Relaxed structures: YTaO4

In YTaO4, one Ta atom in 4 was replaced by Ag, Ir or Bi. All runs used one cell of 24 atoms, in which the atoms and the lattice relaxed.

Ag substituting for Ta in YTaO4 (P2/c), 1 in 4, relaxed in HSE06:
24
Lattice="4.4692 0 5.2607 -5.0916 5.499 0.0287 -5.0916 -5.499 0.0287" pbc="T T T"
O -3.695 -2.382 0.031
O -3.689 3.212 0.134
O -3.937 0.521 0.54
O -9.001 0.552 0.659
Ta -2.645 -3.774 1.349
Y -0.156 -1.192 1.322
Ta -2.758 1.725 1.324
Y -5.247 -1.294 1.351
O -1.493 0.552 2.043
O -6.557 0.521 2.162
O -1.714 -2.287 2.539
O -1.708 3.117 2.643
O -4.004 -3.171 2.738
O -4.046 2.372 2.674
O -4.131 -0.509 3.133
O 0.885 -0.5 3.199
Y -0.538 1.21 3.942
Ag -3.013 -1.866 3.981
Y -5.488 1.21 4.02
Ta -3.013 3.791 3.981
O 3.274 -0.5 4.707
O -1.894 -0.509 4.83
O -2.021 -3.171 5.225
O -1.979 2.372 5.288

Ag substituting for Ta in YTaO4 (P2/c), 1 in 4, relaxed in PBEsol:
24
Lattice="4.4443 0 5.2353 -5.0934 5.4192 0.0541 -5.0934 -5.4192 0.0541" pbc="T T T"
O -6.423 2.377 0.104
O -3.742 3.106 0.102
O -3.941 0.456 0.551
O -9.015 0.506 0.697
Y -0.162 -1.202 1.322
Ta -2.779 1.678 1.347
Ta -2.639 -3.742 1.352
Y -5.256 -1.298 1.376
O -1.496 0.506 2.056
O -6.571 0.456 2.202
O -1.676 -2.313 2.597
O -4.088 2.377 2.649
O -4.022 -3.104 2.701
O -1.714 3.042 2.693
O -4.15 -0.434 3.124
O 0.871 -0.444 3.185
Y -0.55 1.223 3.949
Ag -3.034 -1.811 3.994
Y -5.517 1.223 4.04
Ta -3.034 3.756 3.994
O 3.249 -0.444 4.695
O -1.917 -0.434 4.864
O 0.74 -2.377 5.242
O -2.045 -3.104 5.287

Ag substituting for Ta in YTaO4 (P2/c), 1 in 4, relaxed in r2SCAN:
24
Lattice="4.4675 0 5.2661 -5.1074 5.4628 0.0439 -5.1074 -5.4628 0.0439" pbc="T T T"
O -6.454 2.378 0.079
O -3.744 3.142 0.107
O -3.942 0.48 0.55
O -9.03 0.525 0.678
Y -0.16 -1.202 1.327
Ta -2.779 1.695 1.346
Ta -2.649 -3.768 1.353
Y -5.267 -1.304 1.371
O -1.505 0.525 2.065
O -6.592 0.48 2.193
O -1.683 -2.321 2.592
O -4.028 -3.136 2.71
O -4.081 2.378 2.664
O -1.718 3.081 2.691
O -4.156 -0.459 3.138
O 0.886 -0.466 3.2
Ag -3.034 -1.833 4.004
Y -5.528 1.23 4.045
Y -0.539 1.23 3.964
Ta -3.034 3.784 4.004
O 3.261 -0.466 4.721
O -1.911 -0.459 4.87
O -2.04 -3.136 5.299
O 0.758 -2.381 5.274

Ag substituting for Ta in YTaO4 (P2/c), 1 in 4, relaxed in r2SCAN+D3(BJ)-ATM:
24
Lattice="4.459 0 5.2554 -5.1012 5.4405 0.0467 -5.1012 -5.4405 0.0467" pbc="T T T"
O -6.443 2.374 0.09
O -3.748 3.121 0.097
O -3.937 0.468 0.548
O -9.018 0.515 0.677
Y -0.161 -1.204 1.326
Ta -2.776 1.683 1.346
Ta -2.646 -3.758 1.351
Y -5.262 -1.302 1.372
O -1.506 0.515 2.067
O -6.587 0.468 2.196
O -1.674 -2.319 2.601
O -4.025 -3.119 2.701
O -4.08 2.374 2.654
O -1.715 3.065 2.693
O -4.147 -0.448 3.132
O 0.886 -0.454 3.191
Ag -3.032 -1.822 4
Y -5.525 1.233 4.041
Y -0.539 1.233 3.959
Ta -3.032 3.773 4
O 3.252 -0.454 4.716
O -1.917 -0.448 4.868
O -2.04 -3.119 5.299
O 0.752 -2.375 5.26

Ir substituting for Ta in YTaO4 (P2/c), 1 in 4, spin-polarized, relaxed in HSE06:
24
Lattice="4.4928 0 5.2536 -5.0947 5.5188 0.0083 -5.0947 -5.5188 0.0083" pbc="T T T"
O -3.704 -2.376 0.036
O -3.685 3.23 0.086
O -3.921 0.529 0.544
O -9 0.549 0.597
Ta -2.678 -3.784 1.337
Y -5.245 -1.278 1.324
Y -0.15 -1.217 1.315
Ta -2.718 1.735 1.302
O -6.57 0.529 2.103
O -1.49 0.549 2.051
O -1.711 -2.289 2.554
O -1.691 3.143 2.603
O -3.988 -3.178 2.73
O -4.017 2.371 2.66
O -4.16 -0.56 3.166
O 0.895 -0.514 3.188
Y -0.493 1.232 3.934
Ir -2.999 -1.822 3.951
Y -5.505 1.232 3.967
Ta -2.999 3.799 3.951
O -1.838 -0.56 4.735
O 3.297 -0.514 4.697
O -2.009 -3.178 5.172
O -1.981 2.371 5.241

Ir substituting for Ta in YTaO4 (P2/c), 1 in 4, spin-polarized, relaxed in PBEsol:
24
Lattice="4.4626 0 5.2215 -5.0909 5.4482 0.0344 -5.0909 -5.4482 0.0344" pbc="T T T"
O -6.447 2.373 0.062
O -3.712 3.159 0.063
O -9.001 0.504 0.633
O -3.924 0.478 0.557
Ta -2.678 -3.753 1.344
Y -5.248 -1.285 1.348
Y -0.157 -1.226 1.314
Ta -2.727 1.695 1.319
O -6.572 0.478 2.14
O -1.495 0.504 2.064
O -1.693 -2.289 2.599
O -4.049 2.373 2.634
O -1.688 3.076 2.647
O -4.007 -3.12 2.709
O -4.17 -0.506 3.164
O 0.878 -0.465 3.172
Y -0.51 1.244 3.934
Ir -3.017 -1.786 3.959
Y -5.523 1.244 3.985
Ta -3.017 3.766 3.959
O 3.271 -0.465 4.677
O -1.864 -0.506 4.754
O -2.026 -3.12 5.209
O 0.745 -2.372 5.237

Ir substituting for Ta in YTaO4 (P2/c), 1 in 4, spin-polarized, relaxed in r2SCAN:
24
Lattice="4.4894 0 5.2558 -5.1077 5.4857 0.0228 -5.1077 -5.4857 0.0228" pbc="T T T"
O -6.477 2.378 0.042
O -3.721 3.184 0.057
O -9.018 0.519 0.612
O -3.926 0.496 0.553
Ta -2.687 -3.779 1.343
Y -5.262 -1.293 1.342
Y -0.155 -1.23 1.32
Ta -2.73 1.707 1.319
O -6.599 0.496 2.132
O -1.507 0.519 2.073
O -1.696 -2.301 2.605
O -4.047 2.378 2.643
O -4.015 -3.145 2.707
O -1.694 3.107 2.652
O -4.183 -0.526 3.179
O 0.896 -0.482 3.187
Ir -3.018 -1.796 3.97
Y -5.536 1.252 3.99
Y -0.5 1.252 3.951
Ta -3.018 3.793 3.97
O 3.284 -0.482 4.708
O -1.852 -0.526 4.762
O -2.021 -3.145 5.234
O 0.767 -2.379 5.266

Ir substituting for Ta in YTaO4 (P2/c), 1 in 4, spin-polarized, relaxed in r2SCAN+D3(BJ)-ATM:
24
Lattice="4.4809 0 5.2455 -5.1006 5.4621 0.0249 -5.1006 -5.4621 0.0249" pbc="T T T"
O -3.725 3.162 0.045
O -6.466 2.374 0.053
O -9.005 0.508 0.609
O -3.918 0.484 0.552
Ta -2.685 -3.767 1.341
Y -5.256 -1.292 1.342
Y -0.155 -1.229 1.318
Ta -2.725 1.695 1.319
O -6.593 0.484 2.133
O -1.506 0.508 2.076
O -1.686 -2.3 2.615
O -4.046 2.374 2.632
O -4.013 -3.126 2.694
O -1.691 3.09 2.655
O -4.177 -0.514 3.172
O 0.896 -0.469 3.178
Y -0.498 1.252 3.947
Ir -3.015 -1.785 3.965
Y -5.532 1.252 3.983
Ta -3.015 3.781 3.965
O 3.275 -0.469 4.703
O -1.853 -0.514 4.759
O -2.017 -3.126 5.236
O 0.761 -2.372 5.251

Bi substituting for Ta in YTaO4 (P2/c), 1 in 4, relaxed in HSE06:
24
Lattice="4.5561 0 5.3043 -5.1427 5.498 -0.0118 -5.1427 -5.498 -0.0118" pbc="T T T"
O -6.543 -3.12 0.034
O -6.537 2.388 -0.008
O -3.805 3.073 0.013
O -9.047 0.473 0.489
O -3.899 0.482 0.513
Ta -2.698 -3.831 1.283
Y -5.289 -1.285 1.311
Y -0.147 -1.251 1.323
Ta -2.738 1.667 1.351
O -6.68 0.482 2.11
O -1.532 0.473 2.134
O -4.036 -3.12 2.589
O -1.631 -2.425 2.621
O -4.042 2.388 2.63
O -1.691 3.106 2.668
O -4.276 -0.402 3.098
O 0.947 -0.487 3.172
Bi -3.011 -1.679 3.963
Y -5.59 1.268 3.951
Y -0.432 1.268 3.976
Ta -3.011 3.811 3.963
O 3.316 -0.487 4.779
O -1.746 -0.402 4.829
O 0.811 -2.392 5.271

Bi substituting for Ta in YTaO4 (P2/c), 1 in 4, relaxed in PBEsol:
24
Lattice="4.5479 0 5.3027 -5.1344 5.4373 -0.011 -5.1344 -5.4373 -0.011" pbc="T T T"
O -6.507 2.398 0.038
O -6.517 -3.067 0.09
O -9.025 0.422 0.475
O -3.893 0.432 0.493
Ta -2.685 -3.815 1.281
Y -5.281 -1.292 1.312
Y -0.147 -1.259 1.323
Ta -2.743 1.622 1.354
O -6.669 0.432 2.131
O -1.537 0.422 2.149
O -4.045 -3.067 2.534
O -4.056 2.398 2.586
O -1.603 -2.437 2.655
O -1.671 3.04 2.714
O -4.264 -0.335 3.064
O 0.947 -0.44 3.159
Bi -3.007 -1.628 3.963
Y -5.584 1.276 3.962
Y -0.43 1.276 3.964
Ta -3.007 3.79 3.963
O 3.307 -0.44 4.79
O -1.75 -0.335 4.863
O 0.792 -2.397 5.224
O 0.723 3 5.282

Bi substituting for Ta in YTaO4 (P2/c), 1 in 4, relaxed in r2SCAN:
24
Lattice="4.5661 0 5.3261 -5.1505 5.4795 -0.015 -5.1505 -5.4795 -0.015" pbc="T T T"
O -6.536 2.399 0.021
O -6.546 -3.099 0.067
O -9.05 0.447 0.475
O -3.899 0.456 0.5
Ta -2.695 -3.837 1.286
Y -5.297 -1.295 1.313
Y -0.146 -1.263 1.328
Ta -2.747 1.643 1.355
O -6.694 0.456 2.125
O -1.543 0.447 2.15
O -4.047 -3.099 2.558
O -4.057 2.399 2.604
O -1.615 -2.437 2.656
O -1.682 3.08 2.711
O -4.277 -0.368 3.089
O 0.957 -0.462 3.175
Bi -3.014 -1.654 3.976
Y -5.596 1.28 3.968
Y -0.431 1.28 3.984
Ta -3.014 3.816 3.976
O 3.316 -0.462 4.807
O -1.75 -0.368 4.863
O 0.806 -2.4 5.256
O 0.739 3.042 5.311

Bi substituting for Ta in YTaO4 (P2/c), 1 in 4, relaxed in r2SCAN+D3(BJ)-ATM:
24
Lattice="4.5614 0 5.321 -5.1414 5.4583 -0.0182 -5.1414 -5.4583 -0.0182" pbc="T T T"
O -6.522 2.396 0.026
O -6.533 -3.083 0.071
O -9.031 0.435 0.464
O -3.89 0.444 0.491
Ta -2.689 -3.829 1.282
Y -5.286 -1.293 1.308
Y -0.145 -1.261 1.326
Ta -2.742 1.629 1.351
O -6.683 0.444 2.124
O -1.542 0.435 2.151
O -4.04 -3.083 2.544
O -4.051 2.396 2.589
O -1.608 -2.433 2.66
O -1.674 3.063 2.714
O -4.263 -0.356 3.075
O 0.959 -0.45 3.167
Bi -3.006 -1.64 3.968
Y -5.585 1.279 3.96
Y -0.426 1.279 3.976
Ta -3.006 3.807 3.968
O 3.312 -0.45 4.806
O -1.749 -0.356 4.861
O 0.804 -2.396 5.241
O 0.738 3.025 5.294
